Relaxed structures: C12H12S4

Hydrostatic pressure was applied to C12H12S4. The atoms and the lattice relaxed at each pressure.

C12H12S4 (P21/c), relaxed in HSE06+D3(BJ) (our DFT code):
{"group": "P2_1/c", "cell": {"a": 6.302, "b": 14.058, "c": 12.822, "beta": 94.51}, "sites": [["C", "4e", 0.0167, 0.1227, 0.301], ["C", "4e", 0.0288, 0.1253, 0.4865], ["C", "4e", 0.1278, 0.6255, 0.1069], ["C", "4e", 0.2301, 0.1221, 0.4618], ["C", "4e", 0.2511, 0.1195, 0.3471], ["C", "4e", 0.2524, 0.1257, 0.6622], ["C", "4e", 0.2979, 0.6285, 0.4671], ["C", "4e", 0.3192, 0.126, 0.7645], ["C", "4e", 0.3238, 0.1248, 0.0798], ["C", "4e", 0.3437, 0.1256, 0.965], ["C", "4e", 0.4415, 0.6267, 0.3746], ["C", "4e", 0.4552, 0.627, 0.5602], ["H", "4e", 0.0112, 0.6853, 0.2482], ["H", "4e", 0.0194, 0.5607, 0.2479], ["H", "4e", 0.1911, 0.5672, 0.4658], ["H", "4e", 0.1978, 0.692, 0.4655], ["H", "4e", 0.2286, 0.6888, 0.1096], ["H", "4e", 0.234, 0.564, 0.1068], ["H", "4e", 0.2342, 0.1863, 0.1045], ["H", "4e", 0.2401, 0.0615, 0.1044], ["H", "4e", 0.3324, 0.0551, 0.3241], ["H", "4e", 0.3433, 0.18, 0.3219], ["H", "4e", 0.4066, 0.5645, 0.3258], ["H", "4e", 0.4112, 0.689, 0.3253], ["S", "4e", 0.0185, 0.6288, 0.8821], ["S", "4e", 0.1431, 0.1244, 0.8645], ["S", "4e", 0.4092, 0.6279, 0.6918], ["S", "4e", 0.4293, 0.1209, 0.563]]}

C12H12S4 (P21/c), relaxed in LDA (CP2K):
{"group": "P2_1/c", "cell": {"a": 6.094, "b": 13.372, "c": 12.673, "beta": 93.67}, "sites": [["C", "4e", 0.0141, 0.1228, 0.298], ["C", "4e", 0.0241, 0.1251, 0.485], ["C", "4e", 0.136, 0.6251, 0.1081], ["C", "4e", 0.2333, 0.1222, 0.4589], ["C", "4e", 0.2535, 0.1263, 0.6609], ["C", "4e", 0.2557, 0.12, 0.3433], ["C", "4e", 0.2869, 0.6279, 0.4669], ["C", "4e", 0.3213, 0.1263, 0.7646], ["C", "4e", 0.322, 0.1243, 0.0824], ["C", "4e", 0.3434, 0.1251, 0.9667], ["C", "4e", 0.4361, 0.6257, 0.3728], ["C", "4e", 0.4475, 0.6266, 0.5598], ["H", "4e", 0.0158, 0.689, 0.2524], ["H", "4e", 0.023, 0.5573, 0.2524], ["H", "4e", 0.1748, 0.5629, 0.4659], ["H", "4e", 0.1815, 0.6952, 0.4655], ["H", "4e", 0.2279, 0.1894, 0.1082], ["H", "4e", 0.2332, 0.0574, 0.1082], ["H", "4e", 0.2427, 0.692, 0.1104], ["H", "4e", 0.2467, 0.5597, 0.1076], ["H", "4e", 0.342, 0.0519, 0.319], ["H", "4e", 0.3522, 0.1842, 0.3169], ["H", "4e", 0.4002, 0.5596, 0.3231], ["H", "4e", 0.4042, 0.6913, 0.3217], ["S", "4e", 0.0256, 0.6284, 0.8822], ["S", "4e", 0.1378, 0.1245, 0.8661], ["S", "4e", 0.3987, 0.6283, 0.6929], ["S", "4e", 0.4377, 0.1213, 0.5601]]}

C12H12S4 (P21/c), at 1 GPa, relaxed in HSE06+D3(BJ) (our DFT code):
{"group": "P2_1/c", "cell": {"a": 6.132, "b": 13.622, "c": 12.701, "beta": 93.89}, "sites": [["C", "4e", 0.0142, 0.1237, 0.2977], ["C", "4e", 0.0242, 0.1255, 0.4845], ["C", "4e", 0.1353, 0.6265, 0.1092], ["C", "4e", 0.2312, 0.1221, 0.4592], ["C", "4e", 0.2518, 0.1253, 0.6609], ["C", "4e", 0.2541, 0.12, 0.3435], ["C", "4e", 0.2908, 0.6285, 0.4668], ["C", "4e", 0.3191, 0.1254, 0.764], ["C", "4e", 0.3205, 0.1247, 0.0816], ["C", "4e", 0.3421, 0.1255, 0.9658], ["C", "4e", 0.4392, 0.6278, 0.3732], ["C", "4e", 0.4512, 0.6271, 0.5601], ["H", "4e", 0.0137, 0.6885, 0.2516], ["H", "4e", 0.0227, 0.5599, 0.2518], ["H", "4e", 0.1819, 0.565, 0.4652], ["H", "4e", 0.1873, 0.6938, 0.4658], ["H", "4e", 0.2265, 0.1875, 0.1066], ["H", "4e", 0.2359, 0.059, 0.1068], ["H", "4e", 0.2378, 0.6921, 0.1115], ["H", "4e", 0.2451, 0.5634, 0.1091], ["H", "4e", 0.3368, 0.0533, 0.3199], ["H", "4e", 0.3498, 0.1821, 0.3179], ["H", "4e", 0.4029, 0.5645, 0.3228], ["H", "4e", 0.4094, 0.6929, 0.3249], ["S", "4e", 0.0254, 0.6283, 0.8829], ["S", "4e", 0.1372, 0.1235, 0.8651], ["S", "4e", 0.4027, 0.6276, 0.693], ["S", "4e", 0.4345, 0.1201, 0.5605]]}

C12H12S4 (P21/c), at 1 GPa, relaxed in LDA (CP2K):
{"group": "P2_1/c", "cell": {"a": 5.987, "b": 13.101, "c": 12.593, "beta": 93.26}, "sites": [["C", "4e", 0.0128, 0.1235, 0.2958], ["C", "4e", 0.0217, 0.1252, 0.4837], ["C", "4e", 0.1404, 0.6259, 0.1096], ["C", "4e", 0.2346, 0.1222, 0.457], ["C", "4e", 0.2538, 0.126, 0.66], ["C", "4e", 0.2579, 0.1203, 0.3408], ["C", "4e", 0.2816, 0.6279, 0.4667], ["C", "4e", 0.3206, 0.1245, 0.0836], ["C", "4e", 0.3218, 0.1259, 0.7643], ["C", "4e", 0.3429, 0.1253, 0.9673], ["C", "4e", 0.434, 0.6269, 0.3719], ["C", "4e", 0.4443, 0.6266, 0.5598], ["H", "4e", 0.017, 0.6913, 0.2546], ["H", "4e", 0.0248, 0.5567, 0.2549], ["H", "4e", 0.1688, 0.5611, 0.4653], ["H", "4e", 0.1736, 0.6963, 0.4659], ["H", "4e", 0.2237, 0.1906, 0.1097], ["H", "4e", 0.2314, 0.0559, 0.1099], ["H", "4e", 0.248, 0.6944, 0.1115], ["H", "4e", 0.2536, 0.5594, 0.109], ["H", "4e", 0.3449, 0.0506, 0.3161], ["H", "4e", 0.3567, 0.1856, 0.3141], ["H", "4e", 0.3973, 0.5603, 0.3208], ["H", "4e", 0.4023, 0.6949, 0.322], ["S", "4e", 0.0295, 0.6282, 0.8826], ["S", "4e", 0.1345, 0.1243, 0.8666], ["S", "4e", 0.3939, 0.6278, 0.6936], ["S", "4e", 0.4418, 0.1207, 0.5583]]}

C12H12S4 (P21/c), at 2 GPa, relaxed in rVV10 (our DFT code):
{"group": "P2_1/c", "cell": {"a": 6.059, "b": 13.4, "c": 12.721, "beta": 93.33}, "sites": [["C", "4e", 0.0127, 0.1247, 0.2938], ["C", "4e", 0.0209, 0.1259, 0.482], ["C", "4e", 0.1411, 0.6275, 0.1117], ["C", "4e", 0.2326, 0.1222, 0.4559], ["C", "4e", 0.2517, 0.1251, 0.6595], ["C", "4e", 0.2576, 0.1203, 0.3396], ["C", "4e", 0.2831, 0.6282, 0.467], ["C", "4e", 0.3193, 0.1244, 0.0832], ["C", "4e", 0.3195, 0.125, 0.7631], ["C", "4e", 0.3423, 0.1255, 0.9667], ["C", "4e", 0.4353, 0.6287, 0.3719], ["C", "4e", 0.4463, 0.6269, 0.5602], ["H", "4e", 0.0145, 0.6912, 0.2553], ["H", "4e", 0.0247, 0.5595, 0.2561], ["H", "4e", 0.1736, 0.5626, 0.4652], ["H", "4e", 0.1759, 0.6945, 0.4665], ["H", "4e", 0.2216, 0.188, 0.1089], ["H", "4e", 0.2346, 0.0565, 0.1086], ["H", "4e", 0.2445, 0.6951, 0.1138], ["H", "4e", 0.254, 0.5632, 0.112], ["H", "4e", 0.341, 0.0517, 0.3156], ["H", "4e", 0.3564, 0.1836, 0.3137], ["H", "4e", 0.3979, 0.5651, 0.3198], ["H", "4e", 0.406, 0.6966, 0.3251], ["S", "4e", 0.0316, 0.6282, 0.884], ["S", "4e", 0.1329, 0.123, 0.8661], ["S", "4e", 0.3959, 0.6269, 0.6944], ["S", "4e", 0.4396, 0.1191, 0.5575]]}

C12H12S4 (P21/c), at 2 GPa, relaxed in LDA (CP2K):
{"group": "P2_1/c", "cell": {"a": 5.908, "b": 12.9, "c": 12.535, "beta": 92.95}, "sites": [["C", "4e", 0.0135, 0.1233, 0.2943], ["C", "4e", 0.0218, 0.125, 0.4828], ["C", "4e", 0.1419, 0.6256, 0.1106], ["C", "4e", 0.2375, 0.1221, 0.4557], ["C", "4e", 0.2559, 0.126, 0.6593], ["C", "4e", 0.2615, 0.1199, 0.339], ["C", "4e", 0.2763, 0.6278, 0.4669], ["C", "4e", 0.3208, 0.1242, 0.0842], ["C", "4e", 0.3237, 0.1259, 0.7639], ["C", "4e", 0.344, 0.1252, 0.9675], ["C", "4e", 0.431, 0.6269, 0.3716], ["C", "4e", 0.4404, 0.6265, 0.56], ["H", "4e", 0.0166, 0.6921, 0.2563], ["H", "4e", 0.0243, 0.5557, 0.2568], ["H", "4e", 0.1619, 0.5601, 0.4657], ["H", "4e", 0.1667, 0.6972, 0.4661], ["H", "4e", 0.2221, 0.1911, 0.1106], ["H", "4e", 0.2306, 0.0544, 0.1105], ["H", "4e", 0.2506, 0.6953, 0.1123], ["H", "4e", 0.2568, 0.5582, 0.11], ["H", "4e", 0.3494, 0.0491, 0.3141], ["H", "4e", 0.3621, 0.1861, 0.312], ["H", "4e", 0.3937, 0.5594, 0.3201], ["H", "4e", 0.3992, 0.6958, 0.3216], ["S", "4e", 0.0307, 0.6278, 0.883], ["S", "4e", 0.1335, 0.1244, 0.8668], ["S", "4e", 0.3888, 0.628, 0.6944], ["S", "4e", 0.4467, 0.121, 0.557]]}

C12H12S4 (P21/c), at 3 GPa, relaxed in r2SCAN+D3(BJ) (our DFT code):
{"group": "P2_1/c", "cell": {"a": 5.965, "b": 13.125, "c": 12.577, "beta": 93.15}, "sites": [["C", "4e", 0.0151, 0.1239, 0.2931], ["C", "4e", 0.0239, 0.1251, 0.4821], ["C", "4e", 0.1394, 0.6269, 0.1118], ["C", "4e", 0.2375, 0.1216, 0.4554], ["C", "4e", 0.2568, 0.1251, 0.6592], ["C", "4e", 0.262, 0.1199, 0.3385], ["C", "4e", 0.2765, 0.6278, 0.4664], ["C", "4e", 0.3223, 0.1247, 0.0842], ["C", "4e", 0.3244, 0.1254, 0.7635], ["C", "4e", 0.3459, 0.1254, 0.9672], ["C", "4e", 0.4304, 0.6277, 0.3711], ["C", "4e", 0.4406, 0.6263, 0.56], ["H", "4e", 0.0135, 0.6912, 0.2564], ["H", "4e", 0.0223, 0.5576, 0.2566], ["H", "4e", 0.1649, 0.5617, 0.465], ["H", "4e", 0.1695, 0.6953, 0.466], ["H", "4e", 0.2256, 0.1898, 0.1099], ["H", "4e", 0.235, 0.0565, 0.1098], ["H", "4e", 0.2435, 0.6954, 0.1133], ["H", "4e", 0.2534, 0.5618, 0.1118], ["H", "4e", 0.3467, 0.0506, 0.314], ["H", "4e", 0.3609, 0.1842, 0.3124], ["H", "4e", 0.3936, 0.5625, 0.3198], ["H", "4e", 0.3997, 0.6958, 0.3231], ["S", "4e", 0.0278, 0.6271, 0.8837], ["S", "4e", 0.1362, 0.1247, 0.8664], ["S", "4e", 0.3902, 0.6273, 0.6944], ["S", "4e", 0.4456, 0.1194, 0.5569]]}

C12H12S4 (P21/c), at 3 GPa, relaxed in rVV10 (our DFT code):
{"group": "P2_1/c", "cell": {"a": 5.992, "b": 13.199, "c": 12.668, "beta": 93.1}, "sites": [["C", "4e", 0.0132, 0.1242, 0.2927], ["C", "4e", 0.0209, 0.1258, 0.4816], ["C", "4e", 0.1422, 0.6273, 0.1123], ["C", "4e", 0.2349, 0.1217, 0.4551], ["C", "4e", 0.2537, 0.125, 0.6592], ["C", "4e", 0.2603, 0.1197, 0.3384], ["C", "4e", 0.2785, 0.6279, 0.4666], ["C", "4e", 0.3195, 0.1244, 0.0841], ["C", "4e", 0.3214, 0.125, 0.7632], ["C", "4e", 0.3431, 0.1256, 0.9673], ["C", "4e", 0.4327, 0.6285, 0.3712], ["C", "4e", 0.4431, 0.6268, 0.56], ["H", "4e", 0.0144, 0.6916, 0.2567], ["H", "4e", 0.0246, 0.558, 0.2573], ["H", "4e", 0.168, 0.5612, 0.465], ["H", "4e", 0.1701, 0.6951, 0.4661], ["H", "4e", 0.221, 0.189, 0.1101], ["H", "4e", 0.2335, 0.0555, 0.1095], ["H", "4e", 0.2466, 0.6959, 0.1143], ["H", "4e", 0.2567, 0.5622, 0.1125], ["H", "4e", 0.3444, 0.05, 0.314], ["H", "4e", 0.3604, 0.1838, 0.3124], ["H", "4e", 0.3953, 0.5639, 0.3191], ["H", "4e", 0.4029, 0.6974, 0.3242], ["S", "4e", 0.0323, 0.6282, 0.8841], ["S", "4e", 0.1323, 0.1234, 0.8665], ["S", "4e", 0.3915, 0.6271, 0.6945], ["S", "4e", 0.4438, 0.1182, 0.5567]]}

C12H12S4 (P21/c), at 3 GPa, relaxed in HSE06+D3(BJ) (our DFT code):
{"group": "P2_1/c", "cell": {"a": 5.949, "b": 13.097, "c": 12.565, "beta": 93.16}, "sites": [["C", "4e", 0.0155, 0.1238, 0.2942], ["C", "4e", 0.0238, 0.1254, 0.4827], ["C", "4e", 0.139, 0.6268, 0.1112], ["C", "4e", 0.2372, 0.1216, 0.4563], ["C", "4e", 0.2559, 0.125, 0.6596], ["C", "4e", 0.2618, 0.1197, 0.3395], ["C", "4e", 0.2786, 0.6283, 0.4666], ["C", "4e", 0.3211, 0.1247, 0.0835], ["C", "4e", 0.3234, 0.1252, 0.7635], ["C", "4e", 0.3446, 0.1256, 0.9667], ["C", "4e", 0.4323, 0.6277, 0.3718], ["C", "4e", 0.4422, 0.6268, 0.5602], ["H", "4e", 0.0128, 0.6909, 0.2555], ["H", "4e", 0.0219, 0.5574, 0.2555], ["H", "4e", 0.1668, 0.5622, 0.4653], ["H", "4e", 0.1718, 0.696, 0.4659], ["H", "4e", 0.2242, 0.19, 0.109], ["H", "4e", 0.2333, 0.0566, 0.1092], ["H", "4e", 0.2434, 0.6953, 0.1131], ["H", "4e", 0.2531, 0.5616, 0.1112], ["H", "4e", 0.3468, 0.0504, 0.3152], ["H", "4e", 0.361, 0.1841, 0.3136], ["H", "4e", 0.3958, 0.5621, 0.321], ["H", "4e", 0.4016, 0.6955, 0.3233], ["S", "4e", 0.0284, 0.6279, 0.8833], ["S", "4e", 0.135, 0.1239, 0.8659], ["S", "4e", 0.3914, 0.6275, 0.6944], ["S", "4e", 0.4451, 0.1193, 0.5578]]}

C12H12S4 (P21/c), at 3 GPa, relaxed in LDA (CP2K):
{"group": "P2_1/c", "cell": {"a": 5.846, "b": 12.734, "c": 12.486, "beta": 92.73}, "sites": [["C", "4e", 0.0142, 0.1233, 0.2932], ["C", "4e", 0.0217, 0.1247, 0.4822], ["C", "4e", 0.143, 0.6256, 0.1112], ["C", "4e", 0.2398, 0.1219, 0.4548], ["C", "4e", 0.2574, 0.126, 0.6589], ["C", "4e", 0.2644, 0.1198, 0.3378], ["C", "4e", 0.2719, 0.6278, 0.4668], ["C", "4e", 0.3211, 0.1242, 0.0849], ["C", "4e", 0.3252, 0.1259, 0.7637], ["C", "4e", 0.3448, 0.1253, 0.9678], ["C", "4e", 0.4285, 0.6269, 0.371], ["C", "4e", 0.4372, 0.6265, 0.56], ["H", "4e", 0.0161, 0.693, 0.2575], ["H", "4e", 0.0237, 0.5548, 0.258], ["H", "4e", 0.1564, 0.5592, 0.4656], ["H", "4e", 0.1613, 0.698, 0.4661], ["H", "4e", 0.2213, 0.192, 0.1115], ["H", "4e", 0.2297, 0.0537, 0.1114], ["H", "4e", 0.2524, 0.6963, 0.1128], ["H", "4e", 0.2597, 0.5576, 0.1107], ["H", "4e", 0.3531, 0.048, 0.3127], ["H", "4e", 0.3664, 0.1867, 0.3106], ["H", "4e", 0.391, 0.5588, 0.3193], ["H", "4e", 0.3962, 0.6968, 0.321], ["S", "4e", 0.0316, 0.6275, 0.8831], ["S", "4e", 0.1327, 0.1247, 0.8671], ["S", "4e", 0.3848, 0.6281, 0.6948], ["S", "4e", 0.4506, 0.1213, 0.5562]]}

C12H12S4 (P21/c), at 4 GPa, relaxed in LDA (CP2K):
{"group": "P2_1/c", "cell": {"a": 5.794, "b": 12.596, "c": 12.442, "beta": 92.51}, "sites": [["C", "4e", 0.0145, 0.1229, 0.2925], ["C", "4e", 0.0217, 0.1243, 0.482], ["C", "4e", 0.1441, 0.625, 0.1115], ["C", "4e", 0.2417, 0.1217, 0.4542], ["C", "4e", 0.2588, 0.1265, 0.6587], ["C", "4e", 0.2666, 0.1193, 0.3369], ["C", "4e", 0.2687, 0.6275, 0.4665], ["C", "4e", 0.321, 0.1237, 0.0856], ["C", "4e", 0.3265, 0.1263, 0.7638], ["C", "4e", 0.3453, 0.1251, 0.9683], ["C", "4e", 0.4268, 0.6266, 0.3704], ["C", "4e", 0.4348, 0.6264, 0.5598], ["H", "4e", 0.0161, 0.6934, 0.2581], ["H", "4e", 0.0235, 0.5538, 0.2591], ["H", "4e", 0.1522, 0.5581, 0.4654], ["H", "4e", 0.1572, 0.6985, 0.4658], ["H", "4e", 0.22, 0.192, 0.1126], ["H", "4e", 0.229, 0.0523, 0.1121], ["H", "4e", 0.2546, 0.6963, 0.113], ["H", "4e", 0.2615, 0.5562, 0.111], ["H", "4e", 0.3558, 0.0466, 0.3118], ["H", "4e", 0.3697, 0.1867, 0.3092], ["H", "4e", 0.389, 0.5578, 0.3185], ["H", "4e", 0.3944, 0.6972, 0.3203], ["S", "4e", 0.0323, 0.6275, 0.8829], ["S", "4e", 0.132, 0.1253, 0.8675], ["S", "4e", 0.3815, 0.6287, 0.6951], ["S", "4e", 0.4538, 0.1222, 0.5557]]}
